Relaxed structures: Fe2Co3Ge

In Fe2Co3Ge, every Co atom was replaced by Mn, Ni or Rh. Each began in the structure of Fe2Co3Ge, and the atoms and the lattice relaxed within its symmetry.

Fe2Co3Ge (P-3m1), spin-polarized, relaxed in PBEsol (GPAW):
{"group": "P-3m1", "cell": {"a": 3.99, "c": 9.809}, "sites": [["Co", "2c", 0, 0, 0.2504], ["Co", "2d", "1/3", "2/3", 0.4166], ["Co", "2d", "1/3", "2/3", 0.9165], ["Fe", "1a", 0, 0, 0], ["Fe", "1b", 0, 0, 0.5], ["Fe", "2d", "1/3", "2/3", 0.1613], ["Ge", "2d", "1/3", "2/3", 0.6673]]}

Fe2Co3Ge (P-3m1), spin-polarized, relaxed in LDA (VASP):
{"group": "P-3m1", "cell": {"a": 3.925, "c": 9.649}, "sites": [["Co", "2c", 0, 0, 0.251], ["Co", "2d", "1/3", "2/3", 0.4148], ["Co", "2d", "1/3", "2/3", 0.9131], ["Fe", "1a", 0, 0, 0], ["Fe", "1b", 0, 0, 0.5], ["Fe", "2d", "1/3", "2/3", 0.1573], ["Ge", "2d", "1/3", "2/3", 0.6656]]}

Fe2Ni3Ge (P-3m1), spin-polarized, relaxed in PBEsol (GPAW):
{"group": "P-3m1", "cell": {"a": 3.981, "c": 9.871}, "sites": [["Fe", "1a", 0, 0, 0], ["Fe", "1b", 0, 0, 0.5], ["Fe", "2d", "1/3", "2/3", 0.1047], ["Ge", "2d", "1/3", "2/3", 0.6202], ["Ni", "2c", 0, 0, 0.2466], ["Ni", "2d", "1/3", "2/3", 0.3629], ["Ni", "2d", "1/3", "2/3", 0.8629]]}

Fe2Ni3Ge (P-3m1), spin-polarized, relaxed in LDA (VASP):
{"group": "P-3m1", "cell": {"a": 3.916, "c": 9.748}, "sites": [["Fe", "1a", 0, 0, 0], ["Fe", "1b", 0, 0, 0.5], ["Fe", "2d", "1/3", "2/3", 0.1012], ["Ge", "2d", "1/3", "2/3", 0.6155], ["Ni", "2c", 0, 0, 0.2449], ["Ni", "2d", "1/3", "2/3", 0.3581], ["Ni", "2d", "1/3", "2/3", 0.8604]]}

Fe2Rh3Ge (P-3m1), spin-polarized, unstable to distortion according to a learned potential, relaxed in PBEsol (GPAW):
{"group": "P-3m1", "cell": {"a": 4.208, "c": 10.35}, "sites": [["Fe", "1a", 0, 0, 0], ["Fe", "1b", 0, 0, 0.5], ["Fe", "2d", "1/3", "2/3", 0.1477], ["Ge", "2d", "1/3", "2/3", 0.662], ["Rh", "2c", 0, 0, 0.2544], ["Rh", "2d", "1/3", "2/3", 0.4123], ["Rh", "2d", "1/3", "2/3", 0.9006]]}

Fe2Rh3Ge (P-3m1), spin-polarized, unstable to distortion according to a learned potential, relaxed in LDA (VASP):
{"group": "P-3m1", "cell": {"a": 4.157, "c": 10.237}, "sites": [["Fe", "1a", 0, 0, 0], ["Fe", "1b", 0, 0, 0.5], ["Fe", "2d", "1/3", "2/3", 0.1462], ["Ge", "2d", "1/3", "2/3", 0.6622], ["Rh", "2c", 0, 0, 0.2539], ["Rh", "2d", "1/3", "2/3", 0.4132], ["Rh", "2d", "1/3", "2/3", 0.9008]]}

Fe2Rh3Ge (P-3m1), held on the lattice of Fe2Co3Ge, spin-polarized, relaxed in r2SCAN (VASP):
{"group": "P-3m1", "cell": {"a": 4.024, "c": 9.885}, "sites": [["Fe", "1a", 0, 0, 0], ["Fe", "1b", 0, 0, 0.5], ["Fe", "2d", "1/3", "2/3", 0.1536], ["Ge", "2d", "1/3", "2/3", 0.6628], ["Rh", "2c", 0, 0, 0.2539], ["Rh", "2d", "1/3", "2/3", 0.4114], ["Rh", "2d", "1/3", "2/3", 0.9063]]}

Fe2Rh3Ge (P-3m1), held on the lattice of Fe2Co3Ge, spin-polarized, relaxed in PBEsol (GPAW):
{"group": "P-3m1", "cell": {"a": 3.99, "c": 9.809}, "sites": [["Fe", "1a", 0, 0, 0], ["Fe", "1b", 0, 0, 0.5], ["Fe", "2d", "1/3", "2/3", 0.1508], ["Ge", "2d", "1/3", "2/3", 0.6623], ["Rh", "2c", 0, 0, 0.2526], ["Rh", "2d", "1/3", "2/3", 0.4114], ["Rh", "2d", "1/3", "2/3", 0.9047]]}

Fe2Rh3Ge (P-3m1), held on the lattice of Fe2Co3Ge, spin-polarized, relaxed in LDA (VASP):
{"group": "P-3m1", "cell": {"a": 3.925, "c": 9.649}, "sites": [["Fe", "1a", 0, 0, 0], ["Fe", "1b", 0, 0, 0.5], ["Fe", "2d", "1/3", "2/3", 0.1433], ["Ge", "2d", "1/3", "2/3", 0.6571], ["Rh", "2c", 0, 0, 0.2502], ["Rh", "2d", "1/3", "2/3", 0.4061], ["Rh", "2d", "1/3", "2/3", 0.9001]]}
